Relaxed structures: ZnSn3O4

Sheets with different numbers of (001) layers were taken from layered ZnSn3O4, stacked as in the bulk. Indices refer to the conventional cell of the ordered crystal (I4mm). Each sheet stands free in vacuum, and its atoms and in-plane lattice relaxed.

A sheet of ZnSn3O4 (I4mm), 2 layers, relaxed in r2SCAN+D3(BJ):
16
Lattice="5.3814 0 0 0 5.3814 0 0 0 19.9273" pbc="T T F"
Sn 1.345 4.036 6.48
Zn 4.036 1.345 7.2
O 0.018 2.708 7.641
O 2.673 2.708 7.641
O 0.018 5.364 7.641
O 2.673 5.364 7.641
Sn 1.345 1.345 8.785
Sn 4.036 4.036 8.785
Sn 4.036 1.345 11.169
Zn 1.345 4.036 11.744
O 2.702 0.012 12.297
O 5.37 0.012 12.297
O 2.702 2.679 12.297
O 5.37 2.679 12.297
Sn 1.345 1.345 13.441
Sn 4.036 4.036 13.441

A sheet of ZnSn3O4 (I4mm), 3 layers, relaxed in r2SCAN+D3(BJ):
24
Lattice="5.3802 0 0 0 5.3802 0 0 0 24.5501" pbc="T T F"
Sn 1.345 4.035 6.476
Zn 4.035 1.345 7.196
O 0.018 2.708 7.637
O 2.673 2.708 7.637
O 0.018 5.363 7.637
O 2.673 5.363 7.637
Sn 1.345 1.345 8.781
Sn 4.035 4.035 8.781
Sn 4.035 1.345 11.147
Zn 1.345 4.035 11.757
O 2.706 0.015 12.279
O 5.365 0.015 12.279
O 2.706 2.675 12.279
O 5.365 2.675 12.279
Sn 1.345 1.345 13.416
Sn 4.035 4.035 13.416
Sn 1.345 4.035 15.798
Zn 4.035 1.345 16.376
O 0.011 2.702 16.928
O 2.679 2.702 16.928
O 0.011 5.369 16.928
O 2.679 5.369 16.928
Sn 1.345 1.345 18.072
Sn 4.035 4.035 18.072

A sheet of ZnSn3O4 (I4mm), 3 layers, relaxed in PBE+D3(BJ):
24
Lattice="5.452 0 0 0 5.452 0 0 0 24.5501" pbc="T T F"
Sn 1.363 4.089 6.473
Zn 4.089 1.363 7.208
O 0.015 2.741 7.647
O 2.711 2.741 7.647
O 0.015 5.437 7.647
O 2.711 5.437 7.647
Sn 1.363 1.363 8.803
Sn 4.089 4.089 8.803
Sn 4.089 1.363 11.131
Zn 1.363 4.089 11.755
O 2.739 0.013 12.281
O 5.439 0.013 12.281
O 2.739 2.713 12.281
O 5.439 2.713 12.281
Sn 1.363 1.363 13.426
Sn 4.089 4.089 13.426
Sn 1.363 4.089 15.768
Zn 4.089 1.363 16.358
O 0.008 2.734 16.916
O 2.718 2.734 16.916
O 0.008 5.444 16.916
O 2.718 5.444 16.916
Sn 1.363 1.363 18.069
Sn 4.089 4.089 18.069
